Crystal record: SrS3 (P-421m)

The starting structure is a calculated one from the Materials Cloud three-dimensional crystals database, as copied in the data set Massive Atomic Diversity.

How was it computed?
The geometry is from HSE06 (VASP, 450 eV cutoff) under symmetry constraints. Single-point runs followed with G0W0@r2SCAN (VASP). Values from r2SCAN (VASP) follow a separate relaxation.

Computing times, on virtual CPUs of a shared Intel Xeon server
Method | k-points | One run
HSE06 (VASP) | 2×2×3 | 4.1 min on 1 CPU
r2SCAN (VASP) | 4×4×7 | 2.3 min on 1 CPU
mBEEF (VASP) | 4×4×7 | 3.2 min on 1 CPU
r2SCAN+D4 (VASP) | 4×4×7 | 3.3 min on 1 CPU
G0W0@r2SCAN (VASP) | 3×3×5 | 9.2 min on 8 CPUs
evGW0@PBEsol (VASP) | 3×3×5 | 15 min on 16 CPUs
One run is the wall time to compute the 8-atom cell from scratch, at fixed geometry with those k-points, plus any analysis of its bands, orbitals and charges, which differs between methods. Semilocal runs correct the energies, forces and stresses of HSE06 (VASP) for a coarse k-mesh, and a single run's time leaves them out.

The G0W0@r2SCAN gap is rough, as its basis and k-mesh aren't fully converged. The formation energy's elemental references include the S8 molecule. The HSE06 k-mesh is coarse, which can put its gap about 0.1 eV off.

Where are the atoms?
data_SrS3
_symmetry_space_group_name_H-M 'P-421m'
_symmetry_Int_Tables_number 113
_cell_length_a 6.736
_cell_length_b 6.736
_cell_length_c 3.964
_cell_angle_alpha 90
_cell_angle_beta 90
_cell_angle_gamma 90
loop_
_atom_site_label
_atom_site_fract_x
_atom_site_fract_y
_atom_site_fract_z
S1 0.5 0 0.1969
S2 0.317 0.183 0.4736
Sr1 0 0 0

What does the calculation predict?
Property | HSE06 | G0W0@r2SCAN | r2SCAN
Band gap (eV) | 2.65 | 3.02 | 1.90
Formation energy (eV/atom) | −1.091 | n/a | −1.213
Volume per atom (Å³) | 22.48 | n/a | 22.57
Harmonic-mean electron mass (m_e) | n/a | n/a | 0.650
Harmonic-mean hole mass (m_e) | n/a | n/a | 1.31

In HSE06 the gap is direct; the valence edge is mainly S p. The self-consistent evGW0@PBEsol in the program VASP gives a band gap of 2.89 eV.

What is known of its stability?
At 0 K, PBEsol in the program VASP finds no imaginary vibration at the zone centre.